Sn3SiSe8 (Immm)

This crystal was built from SnO2 (P42/mnm) by replacing 25% of the Sn by Si in an ordered pattern, then replacing O by Se.

How was it computed?
We optimised the atoms and lattice with plane-wave PBE in GPAW, keeping the symmetry. For comparison we relaxed it with the machine-learned potential MACE-MPA-0.

Computing times, on virtual CPUs of a shared server
Method | k-points | One run
PBE (GPAW) | 6×6×6 | 4.5 min on 8 CPUs
MACE-MPA-0 | n/a | under 1 s on 1 CPU
One run is the wall time to compute the 12-atom cell from scratch, at fixed geometry with those k-points, plus any analysis of its bands, orbitals and charges, which differs between methods.

A machine-learned potential finds that this structure, once disturbed, distorts and gains at least 139 meV per atom. The density of states is a broadened average over interpolated bands, and can be 20% or more from the value at the Fermi level itself.

What does the calculation predict?
Property | PBE | MACE-MPA-0
Formation energy (eV/atom) | −0.105 | −0.109
Volume per atom (Å³) | 27.24 | 26.73
Density of states within 0.4 eV of E_F (states/eV per atom) | 0.37 | n/a

It has no band gap in PBE, and the states at the Fermi level are mainly Se p.

What is known of its stability?
At 0 K, MACE-MPA-0 finds it unstable, with imaginary vibration at the zone centre (down to 120i cm⁻¹).

Where are the atoms?
Orthorhombic, Immm (No. 71), with a = 7.792 Å, b = 9.146 Å, c = 9.172 Å
Se 4g (0, 0.202, 0), 4h (1/2, 0.196, 0), 8m (0.271, 0, 0.316)
Si 2d (0, 1/2, 0)
Sn 2c (0, 0, 1/2), 4e (0.248, 0, 0)